Monoclinic VTaO4 from first principles

VTaO4 was built from YTaO4 (P21; itself made from HfO2 by substitution) by replacing Y by V.

Method
Structure relaxed by PBE in the program VASP. Also run on that structure: SCAN (VASP). Relaxed separately: the machine-learned potential MACE-MPA-0.

Computing times, on virtual CPUs of a shared server
Method | k-points | One run
PBE (VASP) | 5×5×5 | 3 min on 6 CPUs
SCAN (VASP) | 5×5×5 | 4.3 min on 12 CPUs
MACE-MPA-0 | n/a | under 1 s on 1 CPU
One run is the wall time to compute the 12-atom cell from scratch, at fixed geometry with those k-points, plus any analysis of its bands, orbitals and charges, which differs between methods.

In PBE, the conduction edge lies off the points of symmetry and was only roughly located, which at times puts the electron mass 10% or more off. The spins were started parallel, and another order may lie lower.

Properties
Property | Method and value
Band gap (eV) | PBE gives 0.37, SCAN gives 1.25
Formation energy (eV/atom) | PBE gives −2.556
Spin moment per atom (μB) | PBE gives 0.33, SCAN gives 0.33
Volume per atom (Å³) | PBE gives 10.49, MACE-MPA-0 gives 10.70
Bulk modulus (GPa) | MACE-MPA-0 gives 188
Harmonic-mean electron mass (m_e) | PBE gives 2.133
Harmonic-mean hole mass (m_e) | PBE gives 2.65

In PBE the valence edge is mainly V d; the conduction edge is mainly V d and Ta d.

Experiment
A sample of this composition has been made, with a cell that fits P42/mnm (quoted by Hiroi, 2015).

Stability
At 0 K, MACE-MPA-0 finds no imaginary vibration at the zone centre.

Structure
data_VTaO4
_symmetry_space_group_name_H-M 'P21'
_symmetry_Int_Tables_number 4
_cell_length_a 4.993
_cell_length_b 5.024
_cell_length_c 5.115
_cell_angle_alpha 90
_cell_angle_beta 101.32
_cell_angle_gamma 90
loop_
_atom_site_label
_atom_site_fract_x
_atom_site_fract_y
_atom_site_fract_z
O1 0.5523 0.2459 0.2571
O2 0.4429 0.7606 0.2316
O3 0.0591 0.3216 0.0952
O4 0.0708 0.1609 0.5976
V1 0.274 0.4594 0.4532
Ta1 0.2795 0.0516 0.9496

Ta has 7 O at 1.97 to 2.13 Å; V has 7 O at 1.97 to 2.17 Å.